Magnetic moments of K4MnSi2O7 (P-1)

The starting structure is that of Cs4CuSi2O7 (P-1), with Cu replaced by Mn, and Cs replaced by K.

VASP relaxed the atoms and the lattice in PBE+U, with PBE PAW potentials (O, Si, K_sv, Mn_pv), a 520 eV cutoff, Gaussian smearing of 0.05 eV, U = 3.9 eV on Mn d and 5×4×4 k-points along the computed cell's own vectors. r2SCAN was run once at that geometry, with no U, from the same starting spins. The spins are collinear and spin–orbit coupling is left out, so no moment has an orbital part. An atom's moment is the part within a sphere round it, so the atoms' moments needn't add up to the cell's. In a test, such moments on V to Ni lay typically 0.2 to 0.4 μB from measured ordered moments. In a test, a search of spin orders like the one below ended with antiparallel spins for three in four known antiferromagnets, and with parallel ones for seven in eight ferromagnets.

Computing times, on virtual CPUs of a shared Intel Xeon server
Method | k-points | Work | Runs | Total CPU time
PBE+U (VASP) | 5×4×4 | 1 cell of 14 atoms, relaxed | 7 | 3.7 h
r2SCAN (VASP) | 5×4×4 | 1 cell of 14 atoms, fixed geometry | 1 | 39 min
A total includes any relaxation, mostly from another method's geometry, and further runs for band edges, spin states, other properties or references, whose cells and meshes can differ.

The PBE+U formation energy is against the pure elements, each relaxed by the same method but with no U on Mn. It includes the fitted corrections of Wang et al. (2021) that the Materials Project uses: −0.687 eV for each O and −1.668 eV for each Mn. In a test on known compounds, such values lay typically 0.05 eV per atom from measured enthalpies, and over 0.18 in one case of ten. It doesn't show whether the crystal is stable against other compounds.

The crystal is triclinic (P-1). Its 14-atom cell in fractional coordinates:
a, b, c = 6.308, 6.675, 7.75 Å; α, β, γ = 109.38°, 114.5°, 104.67°
O 0.7513 0.9873 0.2124
O 0.9831 0.5938 0.7615
O 0.2487 0.0127 0.7876
O 0.261 0.1795 0.4333
O 0.739 0.8205 0.5667
O 0.0169 0.4062 0.2385
O 0 0 0
Si 0.9936 0.8445 0.7777
Si 0.0064 0.1555 0.2223
K 0.3027 0.7552 0.2075
K 0.6973 0.2448 0.7925
K 0.5968 0.3413 0.2862
K 0.4032 0.6587 0.7138
Mn 0 0 0.5

Spin moments in μB, in the same order of atoms:
PBE+U: 0.03 0.00 0.03 0.03 0.03 0.00 0.00 0.00 0.00 0.00 0.00 0.00 0.00 4.56
r2SCAN: 0.04 0.00 0.04 0.05 0.05 0.00 0.00 0.00 0.00 0.00 0.00 0.00 0.00 4.46

Property | Method and value
Net spin moment of the 14-atom cell | PBE+U gives 5.00 μB, r2SCAN gives 5.00 μB
Formation energy | PBE+U gives −2.537 eV/atom
Volume | PBE+U gives 17.81 Å³ per atom

In PBE+U the state given has parallel spins, and a gap at the computed k-points. Its spins started with sizes of 5 μB on Mn. The crystal was first relaxed from a start with parallel spins, and two other patterns of signs were then tried at that geometry. The first state is the one given. The nearest other had antiparallel spins that cancel, and lay within 1 meV per atom of Mn of it, above or below. So small a difference leaves the true order open. The relaxation kept the symmetry of the atoms and their starting spins. Any distortions of under 0.02 Å were then averaged out.